Relaxed structures: SnSi13

One point defect at a time was put into SnSi13: Si vacancy (site 3 of 7); Si interstitial; H interstitial. The perfect cell has 28 atoms. Its lattice was held, and the atoms relaxed.

SnSi13 (I-4m2), relaxed in r2SCAN (VASP):
{"group": "I-4m2", "cell": {"a": 3.898, "c": 38.715}, "sites": [["Si", "2c", 0, 0.5, 0.25], ["Si", "4e", 0, 0, 0.1457], ["Si", "4e", 0, 0, 0.2848], ["Si", "4e", 0, 0, 0.4239], ["Si", "4f", 0, 0.5, 0.1109], ["Si", "4f", 0, 0.5, 0.5419], ["Si", "4f", 0, 0.5, 0.6805], ["Sn", "2a", 0, 0, 0]]}

SnSi13 (I-4m2), relaxed in PBEsol (VASP):
{"group": "I-4m2", "cell": {"a": 3.895, "c": 38.648}, "sites": [["Si", "2c", 0, 0.5, 0.25], ["Si", "4e", 0, 0, 0.1457], ["Si", "4e", 0, 0, 0.2848], ["Si", "4e", 0, 0, 0.4239], ["Si", "4f", 0, 0.5, 0.1109], ["Si", "4f", 0, 0.5, 0.5419], ["Si", "4f", 0, 0.5, 0.6805], ["Sn", "2a", 0, 0, 0]]}

A neutral Si vacancy (site 3 of 7) in SnSi13 (I-4m2), 28-atom cell, relaxed in r2SCAN (VASP):
27
Lattice="3.8983 3.8983 0 3.8983 -3.8983 0 -1.9492 -1.9492 -19.3574" pbc="T T T"
Si 1.909 -3.901 -17.845
Si 1.873 0 -17.834
Si 3.861 -3.901 -16.464
Si 3.866 -0.001 -16.488
Si 0.022 -1.957 -15.085
Si 3.915 -1.945 -15.088
Si 1.995 -1.95 -13.699
Si 1.99 1.946 -13.712
Si 2.055 -3.908 -12.325
Si 2.052 0.007 -12.323
Si 0.128 -0.009 -10.941
Si 4.027 0.006 -10.943
Si 4.061 -1.95 -9.578
Si 0.212 -1.951 -9.544
Si 2.136 1.947 -8.242
Si 2.19 -1.95 -8.118
Si 6.14 -0.082 -6.793
Si 2.241 0.079 -6.792
Si 0.322 -0.095 -5.4
Si 4.221 0.092 -5.401
Si 3.663 -1.95 -4.314
Si 1.274 -1.95 -3.822
Si 5.127 -1.949 -2.517
Si 1.723 -0.211 -1.901
Si 5.622 0.21 -1.903
Sn 3.689 -0.01 -0.184
Sn 7.586 0.006 -0.186

A neutral Si vacancy (site 3 of 7) in SnSi13 (I-4m2), 28-atom cell, relaxed in PBEsol (VASP):
27
Lattice="3.895 3.895 0 3.895 -3.895 0 -1.9475 -1.9475 -19.3239" pbc="T T T"
Si 1.921 -3.9 -17.82
Si 1.877 0 -17.827
Si 3.867 -0.001 -16.473
Si 3.87 -3.898 -16.44
Si 0.03 -1.958 -15.062
Si 3.918 -1.94 -15.066
Si 1.999 -1.949 -13.673
Si 1.992 1.946 -13.69
Si 2.059 -3.907 -12.297
Si 2.055 0.009 -12.297
Si 0.131 -0.011 -10.912
Si 4.026 0.009 -10.916
Si 4.053 -1.948 -9.551
Si 0.22 -1.95 -9.511
Si 2.132 1.946 -8.22
Si 2.188 -1.948 -8.078
Si 6.136 -0.086 -6.763
Si 2.24 0.083 -6.762
Si 0.319 -0.092 -5.372
Si 4.215 0.091 -5.373
Si 3.622 -1.948 -4.276
Si 1.222 -1.948 -3.88
Si 5.054 -1.947 -2.417
Si 1.743 -0.26 -1.947
Si 5.636 0.261 -1.947
Sn 3.706 -0.021 -0.221
Sn 7.6 0.016 -0.224

A neutral Si interstitial in SnSi13 (I-4m2), 28-atom cell, relaxed in r2SCAN (VASP):
29
Lattice="3.8983 3.8983 0 3.8983 -3.8983 0 -1.9492 -1.9492 -19.3574" pbc="T T T"
Sn 1.926 -1.829 -19.035
Si 2.083 0.302 -17.675
Si 1.898 -3.931 -17.608
Si 3.952 -3.815 -16.423
Si 3.91 0.06 -16.248
Si 3.9 -1.921 -15.005
Si 0.042 -1.84 -15.023
Si 1.963 -1.883 -13.677
Si 5.87 -1.871 -13.71
Si 1.94 -3.833 -12.37
Si 1.976 0.078 -12.38
Si 3.907 -3.826 -11.077
Si 3.903 0.068 -11.035
Si -0.003 -1.864 -9.741
Si 3.897 -1.896 -9.734
Si 1.942 -1.883 -8.426
Si 5.846 -1.881 -8.415
Si 1.968 0.059 -7.103
Si 5.801 0.074 -7.099
Si 3.885 -3.816 -5.858
Si 3.88 0.069 -5.719
Si 3.896 2.104 -4.488
Si 3.889 -1.949 -4.449
Si 1.925 -1.939 -3.166
Si 1.974 1.942 -3.134
Si 4.798 0.071 -2.282
Si 2.393 -0.024 -1.877
Si 5.93 -1.365 -0.719
Sn 4.07 -3.678 -0.188

A neutral Si interstitial in SnSi13 (I-4m2), 28-atom cell, relaxed in PBEsol (VASP):
29
Lattice="3.895 3.895 0 3.895 -3.895 0 -1.9475 -1.9475 -19.3239" pbc="T T T"
Sn 1.979 -1.719 -19.008
Si 2.085 0.445 -17.67
Si 1.901 -3.872 -17.62
Si 3.956 -3.774 -16.435
Si 3.911 0.116 -16.244
Si 3.894 -1.883 -15.011
Si 0.056 -1.788 -15.012
Si 1.971 -1.851 -13.661
Si 5.869 -1.838 -13.711
Si 1.942 -3.809 -12.358
Si 1.987 0.109 -12.369
Si 3.913 -3.815 -11.067
Si 3.907 0.076 -11.012
Si 0.009 -1.855 -9.721
Si 3.902 -1.896 -9.712
Si 1.948 -1.899 -8.398
Si 5.854 -1.893 -8.392
Si 1.985 0.041 -7.077
Si 5.8 0.053 -7.067
Si 3.896 -3.835 -5.832
Si 3.886 0.032 -5.676
Si 3.922 2.068 -4.463
Si 3.899 -1.984 -4.391
Si 1.926 -2.047 -3.104
Si 2.016 1.861 -3.102
Si 4.716 -0.055 -2.298
Si 2.336 -0.111 -1.82
Si 5.885 -1.477 -0.665
Sn 3.929 -3.579 -0.299

A neutral H interstitial in SnSi13 (I-4m2), 28-atom cell, relaxed in r2SCAN (VASP):
29
Lattice="3.8983 3.8983 0 3.8983 -3.8983 0 -1.9492 -1.9492 -19.3574" pbc="T T T"
Sn 1.474 -1.949 -19.01
Si 2.003 -3.981 -17.659
Si 2.002 0.082 -17.659
Si 0.054 0.017 -16.348
Si 3.953 -0.016 -16.348
Si 0.05 -1.949 -15.027
Si 3.915 -1.949 -14.992
Si 1.978 -1.948 -13.667
Si 1.995 1.949 -13.696
Si 2.004 -3.904 -12.356
Si 2.002 0.007 -12.353
Si 0.056 0.004 -11.026
Si 3.959 -0.003 -11.029
Si 0.075 -1.951 -9.704
Si 3.969 -1.947 -9.698
Si 2.025 -1.944 -8.373
Si 2.028 1.944 -8.376
Si 5.942 -0.001 -7.061
Si 2.033 0.001 -7.038
Si 0.08 0 -5.71
Si 4.006 -0.001 -5.734
Si 4.021 -1.936 -4.391
Si 4.022 1.936 -4.392
Si 2.076 -1.903 -3.066
Si 2.077 1.902 -3.067
Si 5.981 -0.001 -1.865
Si 1.883 0 -1.687
H 4.587 -0.003 -1.28
Sn 7.716 0 -0.013

A neutral H interstitial in SnSi13 (I-4m2), 28-atom cell, relaxed in PBEsol (VASP):
29
Lattice="3.895 3.895 0 3.895 -3.895 0 -1.9475 -1.9475 -19.3239" pbc="T T T"
Sn 1.425 -1.947 -18.943
Si 2.042 -3.987 -17.635
Si 2.042 0.092 -17.633
Si 0.092 0.017 -16.322
Si 3.989 -0.016 -16.322
Si 0.068 -1.947 -15.005
Si 3.925 -1.947 -14.964
Si 2.01 1.946 -13.676
Si 1.989 -1.946 -13.64
Si 2.015 -3.903 -12.335
Si 2.013 0.009 -12.33
Si 0.066 0.005 -11.005
Si 3.968 -0.004 -11.009
Si 0.084 -1.949 -9.686
Si 3.973 -1.945 -9.678
Si 2.029 -1.941 -8.354
Si 2.033 1.94 -8.36
Si 2.031 0.002 -7.018
Si 5.938 -0.002 -7.049
Si 0.076 0 -5.695
Si 4.004 -0.001 -5.72
Si 4.024 -1.936 -4.379
Si 4.025 1.935 -4.38
Si 2.079 -1.896 -3.055
Si 2.08 1.895 -3.056
Si 5.911 -0.001 -1.858
Si 1.846 0 -1.677
H 4.463 0 -1.353
Sn 7.66 -0.001 -0.02
